Relaxed structures: CdZnSe2

The crystal structure of CdZnSe2 was changed from Pmc21 to P-4m2 or P3m1. The composition was held, and the atoms and the lattice relaxed within each structure's symmetry.

CdZnSe2 (Pmc21), relaxed in PBE+D3 (SIESTA):
{"group": "Pmc2_1", "cell": {"a": 4.133, "b": 7.23, "c": 6.782}, "sites": [["Cd", "2b", 0.5, 0.1725, 0.0032], ["Se", "2a", 0, 0.3507, 0.8584], ["Se", "2b", 0.5, 0.178, 0.3922], ["Zn", "2a", 0, 0.3368, 0.4962]]}

CdZnSe2 (P-4m2), relaxed in PBE+D3 (SIESTA):
{"group": "P-4m2", "cell": {"a": 4.136, "c": 5.923}, "sites": [["Cd", "1b", 0.5, 0.5, 0], ["Se", "2g", 0, 0.5, 0.7262], ["Zn", "1d", 0, 0, 0.5]]}

CdZnSe2 (P3m1), relaxed in PBE+D3 (SIESTA):
{"group": "P3m1", "cell": {"a": 4.146, "c": 6.824}, "sites": [["Cd", "1b", "1/3", "2/3", 0.5065], ["Se", "1a", 0, 0, 0.3566], ["Se", "1b", "1/3", "2/3", 0.8919], ["Zn", "1a", 0, 0, 0.997]]}
